Relaxed structures: Ni3Ag3Sn2

One point defect at a time was put into Ni3Ag3Sn2: Ni vacancy (site 1 of 2); Sn vacancy (site 2 of 2); Ni-on-Sn antisite (site 2 of 2). The perfect cell has 32 atoms. Its lattice was held, and the atoms relaxed.

Ni3Ag3Sn2 (Pmm2), relaxed in r2SCAN:
{"group": "Pmm2", "cell": {"a": 4.407, "b": 5.633, "c": 5.055}, "sites": [["Ag", "1c", 0.5, 0, 0.6886], ["Ag", "2g", 0, 0.262, 0.8525], ["Ni", "1b", 0, 0.5, 0.3283], ["Ni", "2h", 0.5, 0.2517, 0.1779], ["Sn", "1a", 0, 0, 0.313], ["Sn", "1d", 0.5, 0.5, 0.6093]]}

Ni3Ag3Sn2 (Pmm2), relaxed in r2SCAN+rVV10:
{"group": "Pmm2", "cell": {"a": 4.425, "b": 5.626, "c": 4.94}, "sites": [["Ag", "1c", 0.5, 0, 0.6865], ["Ag", "2g", 0, 0.2612, 0.8486], ["Ni", "1b", 0, 0.5, 0.3301], ["Ni", "2h", 0.5, 0.2555, 0.1757], ["Sn", "1a", 0, 0, 0.3139], ["Sn", "1d", 0.5, 0.5, 0.621]]}

A neutral Ni vacancy (site 1 of 2) in Ni3Ag3Sn2 (Pmm2), 32-atom cell, relaxed in r2SCAN:
{"group": "Imm2", "cell": {"a": 8.813, "b": 11.265, "c": 10.109}, "sites": [["Ag", "4d", 0, 0.1175, 0.9258], ["Ag", "4d", 0, 0.1197, 0.4344], ["Ag", "4d", 0, 0.3801, 0.9278], ["Ag", "4d", 0, 0.3836, 0.4207], ["Ag", "8e", 0.2492, 0.247, 0.8448], ["Ni", "2a", 0, 0, 0.1676], ["Ni", "2b", 0, 0.5, 0.163], ["Ni", "2b", 0, 0.5, 0.6659], ["Ni", "8e", 0.2462, 0.3588, 0.0875], ["Ni", "8e", 0.2487, 0.1174, 0.0914], ["Sn", "4c", 0.2408, 0, 0.7858], ["Sn", "4c", 0.2485, 0, 0.3129], ["Sn", "4d", 0, 0.2443, 0.159], ["Sn", "4d", 0, 0.2597, 0.6558]]}

A neutral Ni vacancy (site 1 of 2) in Ni3Ag3Sn2 (Pmm2), 32-atom cell, relaxed in PBEsol:
{"group": "Imm2", "cell": {"a": 8.828, "b": 11.236, "c": 9.849}, "sites": [["Ag", "4d", 0, 0.1184, 0.9237], ["Ag", "4d", 0, 0.1197, 0.4326], ["Ag", "4d", 0, 0.3796, 0.9238], ["Ag", "4d", 0, 0.3826, 0.4212], ["Ag", "8e", 0.25, 0.2521, 0.3434], ["Ni", "2a", 0, 0, 0.167], ["Ni", "2b", 0, 0.5, 0.1619], ["Ni", "2b", 0, 0.5, 0.6653], ["Ni", "8e", 0.2449, 0.3665, 0.086], ["Ni", "8e", 0.2488, 0.1181, 0.0892], ["Sn", "4c", 0.2439, 0, 0.7974], ["Sn", "4c", 0.2482, 0, 0.3174], ["Sn", "4d", 0, 0.2461, 0.1595], ["Sn", "4d", 0, 0.2565, 0.658]]}

A neutral Ni vacancy (site 1 of 2) in Ni3Ag3Sn2 (Pmm2), 32-atom cell, relaxed in r2SCAN+rVV10:
{"group": "Imm2", "cell": {"a": 8.85, "b": 11.253, "c": 9.88}, "sites": [["Ag", "4d", 0, 0.1181, 0.9225], ["Ag", "4d", 0, 0.1196, 0.4333], ["Ag", "4d", 0, 0.3798, 0.9243], ["Ag", "4d", 0, 0.3829, 0.4205], ["Ag", "8e", 0.2499, 0.2523, 0.344], ["Ni", "2a", 0, 0, 0.1675], ["Ni", "2b", 0, 0.5, 0.1624], ["Ni", "2b", 0, 0.5, 0.6663], ["Ni", "8e", 0.2453, 0.3647, 0.0868], ["Ni", "8e", 0.2485, 0.1175, 0.0898], ["Sn", "4c", 0.2441, 0, 0.7953], ["Sn", "4c", 0.2481, 0, 0.3171], ["Sn", "4d", 0, 0.2452, 0.1583], ["Sn", "4d", 0, 0.258, 0.6571]]}

A neutral Sn vacancy (site 2 of 2) in Ni3Ag3Sn2 (Pmm2), 32-atom cell, relaxed in r2SCAN:
{"group": "Imm2", "cell": {"a": 8.813, "b": 11.265, "c": 10.109}, "sites": [["Ag", "4d", 0, 0.2512, 0.1019], ["Ag", "4d", 0, 0.2673, 0.5658], ["Ag", "8e", 0.2303, 0.1208, 0.6723], ["Ag", "8e", 0.2324, 0.3825, 0.6766], ["Ni", "4c", 0.2406, 0.5, 0.9147], ["Ni", "4c", 0.2473, 0.5, 0.4142], ["Ni", "4d", 0, 0.1174, 0.8598], ["Ni", "4d", 0, 0.1218, 0.3229], ["Ni", "4d", 0, 0.3739, 0.861], ["Ni", "4d", 0, 0.3907, 0.3264], ["Sn", "2a", 0, 0, 0.0786], ["Sn", "2a", 0, 0, 0.5349], ["Sn", "2b", 0, 0.5, 0.0782], ["Sn", "8e", 0.2495, 0.2449, 0.9044]]}

A neutral Sn vacancy (site 2 of 2) in Ni3Ag3Sn2 (Pmm2), 32-atom cell, relaxed in PBEsol:
{"group": "Imm2", "cell": {"a": 8.828, "b": 11.236, "c": 9.849}, "sites": [["Ag", "4d", 0, 0.2486, 0.1001], ["Ag", "4d", 0, 0.2602, 0.5845], ["Ag", "8e", 0.2379, 0.3829, 0.6735], ["Ag", "8e", 0.2439, 0.1208, 0.6712], ["Ni", "4c", 0.2461, 0.5, 0.9133], ["Ni", "4c", 0.2479, 0.5, 0.4127], ["Ni", "4d", 0, 0.1185, 0.3299], ["Ni", "4d", 0, 0.12, 0.8409], ["Ni", "4d", 0, 0.3675, 0.8521], ["Ni", "4d", 0, 0.3892, 0.3361], ["Sn", "2a", 0, 0, 0.068], ["Sn", "2a", 0, 0, 0.5546], ["Sn", "2b", 0, 0.5, 0.0682], ["Sn", "8e", 0.2466, 0.2543, 0.4073]]}

A neutral Sn vacancy (site 2 of 2) in Ni3Ag3Sn2 (Pmm2), 32-atom cell, relaxed in r2SCAN+rVV10:
{"group": "Imm2", "cell": {"a": 8.85, "b": 11.253, "c": 9.88}, "sites": [["Ag", "4d", 0, 0.2487, 0.1012], ["Ag", "4d", 0, 0.2613, 0.5821], ["Ag", "8e", 0.2363, 0.3832, 0.6734], ["Ag", "8e", 0.2418, 0.1208, 0.6707], ["Ni", "4c", 0.2449, 0.5, 0.9138], ["Ni", "4c", 0.2483, 0.5, 0.4128], ["Ni", "4d", 0, 0.1187, 0.3293], ["Ni", "4d", 0, 0.1199, 0.8443], ["Ni", "4d", 0, 0.3681, 0.8548], ["Ni", "4d", 0, 0.39, 0.3348], ["Sn", "2a", 0, 0, 0.0696], ["Sn", "2a", 0, 0, 0.5514], ["Sn", "2b", 0, 0.5, 0.0704], ["Sn", "8e", 0.2469, 0.2545, 0.406]]}

A neutral Ni-on-Sn antisite (site 2 of 2) in Ni3Ag3Sn2 (Pmm2), 32-atom cell, relaxed in r2SCAN:
{"group": "Imm2", "cell": {"a": 8.813, "b": 11.265, "c": 10.109}, "sites": [["Ag", "4d", 0, 0.2526, 0.1017], ["Ag", "4d", 0, 0.2595, 0.5725], ["Ag", "8e", 0.2346, 0.3825, 0.6733], ["Ag", "8e", 0.236, 0.1195, 0.6759], ["Ni", "2b", 0, 0.5, 0.5466], ["Ni", "4c", 0.2429, 0.5, 0.913], ["Ni", "4c", 0.245, 0.5, 0.4201], ["Ni", "4d", 0, 0.1199, 0.8569], ["Ni", "4d", 0, 0.1219, 0.3247], ["Ni", "4d", 0, 0.3779, 0.8512], ["Ni", "4d", 0, 0.3897, 0.3365], ["Sn", "2a", 0, 0, 0.0749], ["Sn", "2a", 0, 0, 0.5388], ["Sn", "2b", 0, 0.5, 0.0717], ["Sn", "8e", 0.2487, 0.2485, 0.9044]]}

A neutral Ni-on-Sn antisite (site 2 of 2) in Ni3Ag3Sn2 (Pmm2), 32-atom cell, relaxed in PBEsol:
{"group": "Imm2", "cell": {"a": 8.828, "b": 11.236, "c": 9.849}, "sites": [["Ag", "4d", 0, 0.2509, 0.0974], ["Ag", "4d", 0, 0.2575, 0.5868], ["Ag", "8e", 0.2427, 0.3824, 0.6707], ["Ag", "8e", 0.2471, 0.1198, 0.6748], ["Ni", "2b", 0, 0.5, 0.5632], ["Ni", "4c", 0.2417, 0.5, 0.4197], ["Ni", "4c", 0.2484, 0.5, 0.9128], ["Ni", "4d", 0, 0.12, 0.3322], ["Ni", "4d", 0, 0.1224, 0.8399], ["Ni", "4d", 0, 0.38, 0.8365], ["Ni", "4d", 0, 0.3883, 0.3461], ["Sn", "2a", 0, 0, 0.0635], ["Sn", "2a", 0, 0, 0.5577], ["Sn", "2b", 0, 0.5, 0.063], ["Sn", "8e", 0.2496, 0.25, 0.4069]]}

A neutral Ni-on-Sn antisite (site 2 of 2) in Ni3Ag3Sn2 (Pmm2), 32-atom cell, relaxed in r2SCAN+rVV10:
{"group": "Imm2", "cell": {"a": 8.85, "b": 11.253, "c": 9.88}, "sites": [["Ag", "4d", 0, 0.2509, 0.0985], ["Ag", "4d", 0, 0.258, 0.5858], ["Ag", "8e", 0.2413, 0.3827, 0.671], ["Ag", "8e", 0.2454, 0.1197, 0.6742], ["Ni", "2b", 0, 0.5, 0.5599], ["Ni", "4c", 0.242, 0.5, 0.4198], ["Ni", "4c", 0.2473, 0.5, 0.9133], ["Ni", "4d", 0, 0.1205, 0.3318], ["Ni", "4d", 0, 0.1226, 0.8424], ["Ni", "4d", 0, 0.3788, 0.8401], ["Ni", "4d", 0, 0.3888, 0.3446], ["Sn", "2a", 0, 0, 0.0646], ["Sn", "2a", 0, 0, 0.5545], ["Sn", "2b", 0, 0.5, 0.0644], ["Sn", "8e", 0.2494, 0.2506, 0.4058]]}
